Relaxed structures: CdBeSeTe

In CdBeSeTe, one Te atom in 9 was replaced by Br or Sb. All runs used one cell of 36 atoms, in which the atoms and the lattice relaxed.

Br substituting for Te in CdBeSeTe (P3m1), 1 in 9, relaxed in PBE:
36
Lattice="-0.0002 -7.2995 -6.9502 -6.2125 -3.6684 6.9694 -6.2133 3.6687 -6.97" pbc="T T T"
Se -6.211 -3.613 -12.772
Be -6.222 -3.666 -10.562
Te -4.142 -4.883 -9.758
Te -8.29 -4.822 -9.763
Te -6.241 -1.257 -9.751
Cd -8.279 -4.89 -6.935
Cd -4.141 -4.876 -6.928
Cd -6.193 -1.231 -6.909
Se -8.285 -7.281 -5.802
Se -4.141 -7.29 -5.829
Se -10.354 -3.656 -5.814
Se -6.219 -3.644 -5.823
Se -2.064 -3.644 -5.823
Se -8.27 0.041 -5.845
Se -4.141 -0.028 -5.776
Be -10.355 -4.191 -3.736
Be -8.275 -7.334 -3.593
Be -4.142 -7.27 -3.609
Be -6.217 -3.632 -3.609
Be -2.066 -3.632 -3.608
Be -4.142 -0.023 -3.563
Be -8.284 0.127 -3.648
Br -10.355 -0.819 -2.912
Te -6.207 -8.491 -2.793
Te -8.256 -4.925 -2.781
Te -4.142 -4.85 -2.793
Te -6.276 -1.209 -2.801
Te -2.007 -1.209 -2.801
Cd -6.217 -8.558 0.035
Cd -6.229 -1.208 0.024
Cd -2.053 -1.208 0.024
Cd -8.302 -4.899 0.061
Cd -4.141 -4.858 0.054
Cd -10.354 -1.28 0.067
Se -6.225 -3.628 1.125
Be -6.211 -3.541 3.322

Sb substituting for Te in CdBeSeTe (P3m1), 1 in 9, spin-polarized, relaxed in PBE:
{"group": "R3m", "cell": {"a": 12.449, "c": 20.891}, "sites": [["Be", "9b", 0.2209, 0.1105, 0.9511], ["Be", "9b", 0.2221, 0.4443, 0.2827], ["Be", "9b", 0.2222, 0.4443, 0.9498], ["Cd", "3a", 0, 0, 0.1096], ["Cd", "3a", 0, 0, 0.4423], ["Cd", "3a", 0, 0, 0.7831], ["Cd", "18c", 0.0029, 0.3344, 0.4432], ["Sb", "3a", 0, 0, 0.9139], ["Se", "9b", 0.2191, 0.1096, 0.7216], ["Se", "9b", 0.2215, 0.4431, 0.7239], ["Se", "9b", 0.2218, 0.4435, 0.0562], ["Te", "3a", 0, 0, 0.2449], ["Te", "3a", 0, 0, 0.5774], ["Te", "18c", 0.0005, 0.3337, 0.5782]]}
